Relaxed structures: LuFe6Ge3Si3

A uniaxial stress strained LuFe6Ge3Si3 along [0001]. Positive strain is tensile. The atoms and the rest of the lattice relaxed, so that the only stress is the imposed one.

LuFe6Ge3Si3 (P-6m2), +0.8% uniaxial strain along [0001], spin-polarized, relaxed in PBEsol (GPAW):
{"group": "P-6m2", "cell": {"a": 4.928, "c": 7.867}, "sites": [["Fe", "6n", 0.5009, 0.0018, 0.2463], ["Ge", "1d", "1/3", "2/3", 0.5], ["Ge", "2g", 0, 0, 0.3447], ["Lu", "1a", 0, 0, 0], ["Si", "1c", "1/3", "2/3", 0], ["Si", "1e", "2/3", "1/3", 0], ["Si", "1f", "2/3", "1/3", 0.5]]}

LuFe6Ge3Si3 (P-6m2), +1.6% uniaxial strain along [0001], spin-polarized, relaxed in PBEsol (GPAW):
{"group": "P-6m2", "cell": {"a": 4.92, "c": 7.93}, "sites": [["Fe", "6n", 0.5009, 0.0018, 0.2462], ["Ge", "1d", "1/3", "2/3", 0.5], ["Ge", "2g", 0, 0, 0.3447], ["Lu", "1a", 0, 0, 0], ["Si", "1c", "1/3", "2/3", 0], ["Si", "1e", "2/3", "1/3", 0], ["Si", "1f", "2/3", "1/3", 0.5]]}

LuFe6Ge3Si3 (P-6m2), +2.4% uniaxial strain along [0001], spin-polarized, relaxed in PBEsol (GPAW):
{"group": "P-6m2", "cell": {"a": 4.914, "c": 7.992}, "sites": [["Fe", "6n", 0.5009, 0.0017, 0.2461], ["Ge", "1d", "1/3", "2/3", 0.5], ["Ge", "2g", 0, 0, 0.3446], ["Lu", "1a", 0, 0, 0], ["Si", "1c", "1/3", "2/3", 0], ["Si", "1e", "2/3", "1/3", 0], ["Si", "1f", "2/3", "1/3", 0.5]]}

LuFe6Ge3Si3 (P-6m2), +2.4% uniaxial strain along [0001], other dimensions held, spin-polarized, relaxed in PBEsol (GPAW):
{"group": "P-6m2", "cell": {"a": 4.936, "c": 7.992}, "sites": [["Fe", "6n", 0.5009, 0.0018, 0.2462], ["Ge", "1d", "1/3", "2/3", 0.5], ["Ge", "2g", 0, 0, 0.3446], ["Lu", "1a", 0, 0, 0], ["Si", "1c", "1/3", "2/3", 0], ["Si", "1e", "2/3", "1/3", 0], ["Si", "1f", "2/3", "1/3", 0.5]]}
